Relaxed structures: Si3N4

Biaxial strain was applied to Si3N4 in the (0001) plane. Positive strain is tensile. The atoms and the rest of the lattice relaxed, so that the only stress is the imposed one.

Si3N4 (P31c), +3% biaxial strain in the (0001) plane, relaxed in PBE (VASP):
{"group": "P31c", "cell": {"a": 8.043, "c": 5.576}, "sites": [["N", "2a", 0, 0, 0.4889], ["N", "2b", "1/3", "2/3", 0.6445], ["N", "6c", 0.0108, 0.6894, 0.7313], ["N", "6c", 0.0459, 0.3907, 0.9715], ["Si", "6c", 0.0853, 0.5158, 0.6962], ["Si", "6c", 0.089, 0.8361, 0.9886]]}

Si3N4 (P31c), +3% biaxial strain in the (0001) plane, other dimensions held, relaxed in PBE (VASP):
{"group": "P31c", "cell": {"a": 8.043, "c": 5.66}, "sites": [["N", "2a", 0, 0, 0.4877], ["N", "2b", "1/3", "2/3", 0.648], ["N", "6c", 0.0106, 0.6899, 0.7304], ["N", "6c", 0.0456, 0.3908, 0.9715], ["Si", "6c", 0.0846, 0.515, 0.6974], ["Si", "6c", 0.0883, 0.8353, 0.9875]]}
